Relaxed structures: Y2Sc2InGa2N7

Biaxial strain was applied to Y2Sc2InGa2N7 in the (010) plane. Positive strain is tensile. Indices refer to the conventional cell of the ordered crystal (Imm2). The atoms and the rest of the lattice relaxed, so that the only stress is the imposed one.

Y2Sc2InGa2N7 (Imm2), unstable to distortion according to a learned potential, relaxed in r2SCAN:
{"group": "Imm2", "cell": {"a": 3.208, "b": 4.692, "c": 22.325}, "sites": [["Ga", "2a", 0, 0, 0.1448], ["Ga", "2a", 0, 0, 0.4262], ["In", "2a", 0, 0, 0.5734], ["N", "2b", 0, 0.5, 0.1441], ["N", "2b", 0, 0.5, 0.2845], ["N", "2b", 0, 0.5, 0.4249], ["N", "2b", 0, 0.5, 0.5804], ["N", "2b", 0, 0.5, 0.7088], ["N", "2b", 0, 0.5, 0.8632], ["N", "2b", 0, 0.5, 0.9944], ["Sc", "2a", 0, 0, 0.7104], ["Sc", "2a", 0, 0, 0.8588], ["Y", "2a", 0, 0, 0.0008], ["Y", "2a", 0, 0, 0.2853]]}

Y2Sc2InGa2N7 (Imm2), -1% biaxial strain in the (010) plane, relaxed in r2SCAN:
{"group": "Imm2", "cell": {"a": 3.176, "b": 4.73, "c": 22.102}, "sites": [["Ga", "2a", 0, 0, 0.1447], ["Ga", "2a", 0, 0, 0.4264], ["In", "2a", 0, 0, 0.5731], ["N", "2b", 0, 0.5, 0.144], ["N", "2b", 0, 0.5, 0.2845], ["N", "2b", 0, 0.5, 0.4249], ["N", "2b", 0, 0.5, 0.5805], ["N", "2b", 0, 0.5, 0.7086], ["N", "2b", 0, 0.5, 0.8635], ["N", "2b", 0, 0.5, 0.9945], ["Sc", "2a", 0, 0, 0.7105], ["Sc", "2a", 0, 0, 0.8585], ["Y", "2a", 0, 0, 0.001], ["Y", "2a", 0, 0, 0.2853]]}

Y2Sc2InGa2N7 (Imm2), -1% biaxial strain in the (010) plane, relaxed in PBEsol:
{"group": "Imm2", "cell": {"a": 3.166, "b": 4.705, "c": 21.972}, "sites": [["Ga", "2a", 0, 0, 0.1451], ["Ga", "2a", 0, 0, 0.4262], ["In", "2a", 0, 0, 0.5729], ["N", "2b", 0, 0.5, 0.1443], ["N", "2b", 0, 0.5, 0.2845], ["N", "2b", 0, 0.5, 0.4249], ["N", "2b", 0, 0.5, 0.5805], ["N", "2b", 0, 0.5, 0.7091], ["N", "2b", 0, 0.5, 0.863], ["N", "2b", 0, 0.5, 0.994], ["Sc", "2a", 0, 0, 0.7107], ["Sc", "2a", 0, 0, 0.8582], ["Y", "2a", 0, 0, 0.0011], ["Y", "2a", 0, 0, 0.2854]]}

Y2Sc2InGa2N7 (Imm2), +1% biaxial strain in the (010) plane, relaxed in r2SCAN:
{"group": "Imm2", "cell": {"a": 3.24, "b": 4.656, "c": 22.549}, "sites": [["Ga", "2a", 0, 0, 0.1449], ["Ga", "2a", 0, 0, 0.426], ["In", "2a", 0, 0, 0.5737], ["N", "2b", 0, 0.5, 0.1442], ["N", "2b", 0, 0.5, 0.2845], ["N", "2b", 0, 0.5, 0.4249], ["N", "2b", 0, 0.5, 0.5803], ["N", "2b", 0, 0.5, 0.7089], ["N", "2b", 0, 0.5, 0.8629], ["N", "2b", 0, 0.5, 0.9944], ["Sc", "2a", 0, 0, 0.7104], ["Sc", "2a", 0, 0, 0.859], ["Y", "2a", 0, 0, 0.0006], ["Y", "2a", 0, 0, 0.2853]]}

Y2Sc2InGa2N7 (Imm2), +1% biaxial strain in the (010) plane, relaxed in PBEsol:
{"group": "Imm2", "cell": {"a": 3.23, "b": 4.634, "c": 22.416}, "sites": [["Ga", "2a", 0, 0, 0.1453], ["Ga", "2a", 0, 0, 0.4259], ["In", "2a", 0, 0, 0.5736], ["N", "2b", 0, 0.5, 0.1445], ["N", "2b", 0, 0.5, 0.2846], ["N", "2b", 0, 0.5, 0.4249], ["N", "2b", 0, 0.5, 0.5803], ["N", "2b", 0, 0.5, 0.7094], ["N", "2b", 0, 0.5, 0.8622], ["N", "2b", 0, 0.5, 0.9938], ["Sc", "2a", 0, 0, 0.7107], ["Sc", "2a", 0, 0, 0.8587], ["Y", "2a", 0, 0, 0.0008], ["Y", "2a", 0, 0, 0.2854]]}

Y2Sc2InGa2N7 (Imm2), +2% biaxial strain in the (010) plane, relaxed in r2SCAN:
{"group": "Imm2", "cell": {"a": 3.272, "b": 4.622, "c": 22.772}, "sites": [["Ga", "2a", 0, 0, 0.145], ["Ga", "2a", 0, 0, 0.4259], ["In", "2a", 0, 0, 0.5741], ["N", "2b", 0, 0.5, 0.1443], ["N", "2b", 0, 0.5, 0.2844], ["N", "2b", 0, 0.5, 0.4249], ["N", "2b", 0, 0.5, 0.5802], ["N", "2b", 0, 0.5, 0.7091], ["N", "2b", 0, 0.5, 0.8625], ["N", "2b", 0, 0.5, 0.9942], ["Sc", "2a", 0, 0, 0.7104], ["Sc", "2a", 0, 0, 0.8593], ["Y", "2a", 0, 0, 0.0005], ["Y", "2a", 0, 0, 0.2853]]}

Y2Sc2InGa2N7 (Imm2), +2% biaxial strain in the (010) plane, relaxed in PBEsol:
{"group": "Imm2", "cell": {"a": 3.262, "b": 4.601, "c": 22.638}, "sites": [["Ga", "2a", 0, 0, 0.1454], ["Ga", "2a", 0, 0, 0.4258], ["In", "2a", 0, 0, 0.574], ["N", "2b", 0, 0.5, 0.1446], ["N", "2b", 0, 0.5, 0.2845], ["N", "2b", 0, 0.5, 0.4249], ["N", "2b", 0, 0.5, 0.5802], ["N", "2b", 0, 0.5, 0.7096], ["N", "2b", 0, 0.5, 0.8618], ["N", "2b", 0, 0.5, 0.9935], ["Sc", "2a", 0, 0, 0.7108], ["Sc", "2a", 0, 0, 0.859], ["Y", "2a", 0, 0, 0.0006], ["Y", "2a", 0, 0, 0.2854]]}

Y2Sc2InGa2N7 (Imm2), +2% biaxial strain in the (010) plane, other dimensions held, relaxed in r2SCAN:
{"group": "Imm2", "cell": {"a": 3.272, "b": 4.692, "c": 22.772}, "sites": [["Ga", "2a", 0, 0, 0.1448], ["Ga", "2a", 0, 0, 0.4258], ["In", "2a", 0, 0, 0.5741], ["N", "2b", 0, 0.5, 0.1444], ["N", "2b", 0, 0.5, 0.2845], ["N", "2b", 0, 0.5, 0.4248], ["N", "2b", 0, 0.5, 0.5803], ["N", "2b", 0, 0.5, 0.7091], ["N", "2b", 0, 0.5, 0.8627], ["N", "2b", 0, 0.5, 0.9945], ["Sc", "2a", 0, 0, 0.7104], ["Sc", "2a", 0, 0, 0.8591], ["Y", "2a", 0, 0, 0.0003], ["Y", "2a", 0, 0, 0.2851]]}

Y2Sc2InGa2N7 (Imm2), +2% biaxial strain in the (010) plane, other dimensions held, relaxed in PBEsol:
{"group": "Imm2", "cell": {"a": 3.262, "b": 4.669, "c": 22.638}, "sites": [["Ga", "2a", 0, 0, 0.1452], ["Ga", "2a", 0, 0, 0.4258], ["In", "2a", 0, 0, 0.5739], ["N", "2b", 0, 0.5, 0.1447], ["N", "2b", 0, 0.5, 0.2846], ["N", "2b", 0, 0.5, 0.4248], ["N", "2b", 0, 0.5, 0.5802], ["N", "2b", 0, 0.5, 0.7096], ["N", "2b", 0, 0.5, 0.862], ["N", "2b", 0, 0.5, 0.9939], ["Sc", "2a", 0, 0, 0.7107], ["Sc", "2a", 0, 0, 0.8588], ["Y", "2a", 0, 0, 0.0005], ["Y", "2a", 0, 0, 0.2853]]}
